Relaxed structures: Ge3Sn4

The crystal structure of Ge3Sn4 was changed from P-3m1 to C2/m or R3c. The composition was held, and the atoms and the lattice relaxed within each structure's symmetry.

Ge3Sn4 (P-3m1), relaxed in r2SCAN (VASP):
{"group": "P-3m1", "cell": {"a": 4.118, "c": 11.787}, "sites": [["Ge", "1a", 0, 0, 0], ["Ge", "2c", 0, 0, 0.2835], ["Sn", "2d", "1/3", "2/3", 0.4133], ["Sn", "2d", "1/3", "2/3", 0.8597]]}

Ge3Sn4 (C2/m), relaxed in r2SCAN (VASP):
{"group": "C2/m", "cell": {"a": 7.146, "b": 4.129, "c": 12.124, "beta": 101.52}, "sites": [["Ge", "2a", 0, 0, 0], ["Ge", "4i", 0.0924, 0, 0.2828], ["Sn", "4i", 0.1212, 0.5, 0.8625], ["Sn", "4i", 0.1969, 0, 0.5889]]}

Ge3Sn4 (C2/m), relaxed in PBEsol (GPAW):
{"group": "C2/m", "cell": {"a": 7.031, "b": 4.064, "c": 12.153, "beta": 101.2}, "sites": [["Ge", "2a", 0, 0, 0], ["Ge", "4i", 0.0921, 0, 0.2791], ["Sn", "4i", 0.1202, 0.5, 0.8609], ["Sn", "4i", 0.1955, 0, 0.5853]]}

Ge3Sn4 (R3c), relaxed in PBEsol (GPAW):
{"group": "R3c", "cell": {"a": 13.615, "c": 6.505}, "sites": [["Ge", "18b", 0.1379, 0.4711, 0.6484], ["Sn", "6a", 0, 0, 0.4774], ["Sn", "18b", 0.0002, 0.4478, 0.9818]]}
